Tetragonal HfV2TaC4 from first principles

This crystal was built from HfZr2TaC4 (P4mm; itself made from HfC by substitution) by replacing Zr by V.

We optimised the atoms and lattice with plane-wave PBEsol, keeping the symmetry. For comparison we relaxed it with the machine-learned potential SevenNet-l3i5 and r2SCAN.

Computing times, on virtual CPUs of a shared Intel Xeon (Granite Rapids) server
Method | k-points | One run
PBEsol | 11×11×4 | 55 s on 1 CPU
r2SCAN | 11×11×4 | 43 s on 1 CPU
SevenNet-l3i5 | n/a | under 1 s on 1 CPU
One run is the wall time to compute the 8-atom cell from scratch, at fixed geometry with those k-points, plus any analysis of its bands, orbitals and charges, which differs between methods.

The density of states is a broadened average over interpolated bands, and can be 20% or more from the value at the Fermi level itself. The formation energy's elemental references include diamond-cubic C.

Formation energy (eV/atom): PBEsol gives −0.594, SevenNet-l3i5 gives −0.586, r2SCAN gives −0.679
Volume per atom (Å³): PBEsol gives 10.29, SevenNet-l3i5 gives 10.65, r2SCAN gives 10.51
Bulk modulus (GPa): PBEsol gives 291, r2SCAN gives 283
Density of states at E_F (states/eV per atom): PBEsol gives 0.42, r2SCAN gives 0.40
Shear modulus (GPa): PBEsol gives 206, r2SCAN gives 205
Debye temperature from elasticity (K): PBEsol gives 678, r2SCAN gives 678
Highest phonon at Γ (cm⁻¹): PBEsol gives 735, SevenNet-l3i5 gives 861, r2SCAN gives 729

It has no band gap in PBEsol, and the states at the Fermi level are mainly V d.

At 0 K, PBEsol finds an imaginary vibration in a supercell of 144 atoms, which may only come from too few k-points, though r2SCAN finds no imaginary vibration at the zone centre.

The crystal is tetragonal, P4mm (No. 99), with a = 3.084 Å, c = 8.660 Å. Its sites are C 1a (0, 0, 0.260), 1b (1/2, 1/2, 0.508), 1a (0, 0, 0.737), 1b (1/2, 1/2, 0.999); V 1a (0, 0, 0.510), 1b (1/2, 1/2, 0.737); Hf 1a (0, 0, 0.990); Ta 1b (1/2, 1/2, 0.259).